Relaxed structures: Ca5Zn4Ge

Films of Ca5Zn4Ge with (110) faces were cut to different thicknesses. Each has the bulk's composition, and bare surfaces. Indices refer to the conventional cell of the ordered crystal (P4/mmm). The in-plane lattice was held at the bulk's, and all atoms relaxed.

Ca5Zn4Ge (P4/mmm), relaxed in PBEsol:
{"group": "P4/mmm", "cell": {"a": 3.576, "c": 18.235}, "sites": [["Ca", "1a", 0, 0, 0], ["Ca", "2g", 0, 0, 0.2007], ["Ca", "2g", 0, 0, 0.401], ["Ge", "1d", 0.5, 0.5, 0.5], ["Zn", "2h", 0.5, 0.5, 0.0993], ["Zn", "2h", 0.5, 0.5, 0.2994]]}

The (110) surface of Ca5Zn4Ge (P4/mmm), 5.1 Å film, relaxed in r2SCAN:
20
Lattice="18.384 0 0 0 5.122 0 0 0 15.5287" pbc="T T F"
Ca 3.588 2.561 5.749
Ca 14.796 2.561 5.749
Ca 7.233 2.561 6.441
Ca 11.151 2.561 6.441
Ca 0 2.561 6.451
Ge 9.192 0 6.935
Zn 2.247 0 6.983
Zn 4.869 0 7.021
Zn 13.515 0 7.021
Zn 16.137 0 6.983
Zn 2.247 2.561 8.546
Zn 4.869 2.561 8.508
Zn 13.515 2.561 8.508
Zn 16.137 2.561 8.546
Ge 9.192 2.561 8.594
Ca 0 0 9.077
Ca 7.233 0 9.088
Ca 11.151 0 9.088
Ca 3.588 0 9.78
Ca 14.796 0 9.78

The (110) surface of Ca5Zn4Ge (P4/mmm), 5.1 Å film, relaxed in PBEsol:
20
Lattice="18.2351 0 0 0 5.0576 0 0 0 15.5287" pbc="T T F"
Ca 3.558 2.529 5.761
Ca 14.678 2.529 5.761
Ca 7.165 2.529 6.443
Ca 11.07 2.529 6.443
Ca 0 2.529 6.457
Ge 9.118 0 6.946
Zn 2.221 0 7
Zn 4.843 0 7.033
Zn 13.392 0 7.033
Zn 16.014 0 7
Zn 2.221 2.529 8.529
Zn 4.843 2.529 8.496
Zn 13.392 2.529 8.496
Zn 16.014 2.529 8.529
Ge 9.118 2.529 8.583
Ca 0 0 9.072
Ca 7.165 0 9.085
Ca 11.07 0 9.085
Ca 3.558 0 9.767
Ca 14.678 0 9.767

The (110) surface of Ca5Zn4Ge (P4/mmm), 7.6 Å film, relaxed in r2SCAN:
30
Lattice="18.384 0 0 0 5.122 0 0 0 18.0575" pbc="T T F"
Ca 0 2.561 6.423
Ca 3.691 2.561 6.408
Ca 14.693 2.561 6.408
Ca 7.416 2.561 6.457
Ca 10.968 2.561 6.457
Zn 1.808 0 6.645
Ge 9.192 0 6.569
Zn 16.576 0 6.645
Zn 5.514 0 6.673
Zn 12.87 0 6.673
Ca 0 0 9.029
Ca 3.673 0 9.029
Ca 7.37 0 9.029
Ca 11.014 0 9.029
Ca 14.711 0 9.029
Zn 1.861 2.561 9.029
Zn 5.433 2.561 9.029
Ge 9.192 2.561 9.029
Zn 12.951 2.561 9.029
Zn 16.523 2.561 9.029
Zn 1.808 0 11.412
Zn 5.514 0 11.385
Zn 12.87 0 11.385
Zn 16.576 0 11.412
Ge 9.192 0 11.489
Ca 0 2.561 11.635
Ca 3.691 2.561 11.649
Ca 7.416 2.561 11.6
Ca 10.968 2.561 11.6
Ca 14.693 2.561 11.649

The (110) surface of Ca5Zn4Ge (P4/mmm), 7.6 Å film, relaxed in PBEsol:
30
Lattice="18.2351 0 0 0 5.0576 0 0 0 18.0575" pbc="T T F"
Ca 0 2.529 6.447
Ca 3.664 2.529 6.43
Ca 14.571 2.529 6.43
Ca 7.351 2.529 6.465
Ca 10.884 2.529 6.465
Ge 9.118 0 6.613
Zn 1.803 0 6.688
Zn 5.478 0 6.701
Zn 12.757 0 6.701
Zn 16.432 0 6.688
Ca 0 0 9.029
Ca 3.652 0 9.029
Ca 7.302 0 9.029
Ca 10.933 0 9.029
Ca 14.583 0 9.029
Zn 1.836 2.529 9.029
Zn 5.423 2.529 9.029
Ge 9.118 2.529 9.029
Zn 12.812 2.529 9.029
Zn 16.399 2.529 9.029
Zn 1.803 0 11.37
Zn 5.478 0 11.356
Ge 9.118 0 11.444
Zn 12.757 0 11.356
Zn 16.432 0 11.37
Ca 0 2.529 11.61
Ca 3.664 2.529 11.628
Ca 7.351 2.529 11.593
Ca 10.884 2.529 11.593
Ca 14.571 2.529 11.628

The (110) surface of Ca5Zn4Ge (P4/mmm), 10.1 Å film, relaxed in r2SCAN:
40
Lattice="18.384 0 0 0 5.122 0 0 0 20.5862" pbc="T T F"
Ca 0 2.561 6.222
Ca 3.711 2.561 6.267
Ca 14.673 2.561 6.267
Ge 9.192 0 6.397
Ca 7.503 2.561 6.419
Ca 10.881 2.561 6.419
Zn 1.841 0 6.725
Zn 16.543 0 6.725
Zn 5.515 0 6.763
Zn 12.869 0 6.763
Zn 1.83 2.561 8.642
Zn 16.554 2.561 8.642
Zn 5.458 2.561 8.727
Zn 12.926 2.561 8.727
Ca 0 0 9.091
Ca 3.68 0 9.097
Ca 7.409 0 9.057
Ca 10.975 0 9.057
Ca 14.704 0 9.097
Ge 9.192 2.561 9.072
Ge 9.192 0 11.515
Ca 0 2.561 11.496
Ca 3.68 2.561 11.49
Ca 7.409 2.561 11.53
Ca 10.975 2.561 11.53
Ca 14.704 2.561 11.49
Zn 1.83 0 11.945
Zn 5.458 0 11.859
Zn 12.926 0 11.859
Zn 16.554 0 11.945
Zn 5.515 2.561 13.823
Zn 12.869 2.561 13.823
Zn 1.841 2.561 13.862
Zn 16.543 2.561 13.862
Ca 7.503 0 14.167
Ca 10.881 0 14.167
Ge 9.192 2.561 14.189
Ca 3.711 0 14.319
Ca 14.673 0 14.319
Ca 0 0 14.365

The (110) surface of Ca5Zn4Ge (P4/mmm), 10.1 Å film, relaxed in PBEsol:
40
Lattice="18.2351 0 0 0 5.0576 0 0 0 20.5862" pbc="T T F"
Ca 0 2.529 6.265
Ca 3.679 2.529 6.315
Ca 14.556 2.529 6.315
Ca 7.422 2.529 6.442
Ca 10.813 2.529 6.442
Ge 9.118 0 6.49
Zn 1.817 0 6.793
Zn 5.479 0 6.812
Zn 12.756 0 6.812
Zn 16.418 0 6.793
Zn 1.805 2.529 8.664
Zn 16.43 2.529 8.664
Zn 5.432 2.529 8.754
Zn 12.803 2.529 8.754
Ca 0 0 9.12
Ca 3.65 0 9.116
Ca 7.339 0 9.089
Ca 10.896 0 9.089
Ca 14.585 0 9.116
Ge 9.118 2.529 9.056
Ge 9.118 0 11.53
Ca 0 2.529 11.466
Ca 3.65 2.529 11.471
Ca 7.339 2.529 11.497
Ca 10.896 2.529 11.497
Ca 14.585 2.529 11.471
Zn 5.432 0 11.833
Zn 12.803 0 11.833
Zn 1.805 0 11.922
Zn 16.43 0 11.922
Zn 1.817 2.529 13.794
Zn 5.479 2.529 13.774
Zn 12.756 2.529 13.774
Zn 16.418 2.529 13.794
Ca 7.422 0 14.144
Ca 10.813 0 14.144
Ge 9.118 2.529 14.097
Ca 0 0 14.322
Ca 3.679 0 14.271
Ca 14.556 0 14.271
